Computed properties of SnPt3S4 (Pmmm)

The starting structure is that of PtS (P4_2/mmc), with 1/4 of the Pt replaced by Sn in one ordered arrangement.

Method
Structure relaxed by LDA in the program VASP. Relaxed separately: the machine-learned potential PET-OMAD-S.

Computing times, on virtual CPUs of a shared server
Method | k-points | One run
LDA (VASP) | 11×11×3 | 2.8 min on 2 CPUs
MS2 (VASP) | 11×11×3 | 3.5 min on 4 CPUs
PET-OMAD-S | n/a | under 1 s on 1 CPU
One run is the wall time to compute the 8-atom cell from scratch, at fixed geometry with those k-points, plus any analysis of its bands, orbitals and charges, which differs between methods.

A machine-learned potential finds that this structure, once disturbed, distorts and gains at least 25 meV per atom. The density of states is a broadened average over interpolated bands, and can be 20% or more from the value at the Fermi level itself. The formation energy's elemental references include the S8 molecule.

Structure
data_SnPt3S4
_symmetry_space_group_name_H-M 'Pmmm'
_symmetry_Int_Tables_number 47
_cell_length_a 3.425
_cell_length_b 3.589
_cell_length_c 12.85
_cell_angle_alpha 90
_cell_angle_beta 90
_cell_angle_gamma 90
loop_
_atom_site_label
_atom_site_fract_x
_atom_site_fract_y
_atom_site_fract_z
S1 0 0 0.1143
S2 0 0 0.3499
Sn1 0 0.5 0.5
Pt1 0 0.5 0
Pt2 0.5 0 0.2324

Properties
Method | Formation energy (eV/atom) | Volume per atom (Å³) | Bulk modulus (GPa) | Density of states at E_F (states/eV per atom)
LDA | −0.425 | 19.74 | n/a | 0.19
PET-OMAD-S | −0.367 | 20.17 | 89 | n/a

It has no band gap in LDA, and the states at the Fermi level are mainly Pt d and S p. The tight-binding model GFN1-xTB has no result, as it relaxes the parent to another structure.

Stability
At 0 K, PET-OMAD-S finds it unstable, with imaginary vibration at the zone centre (down to 48i cm⁻¹).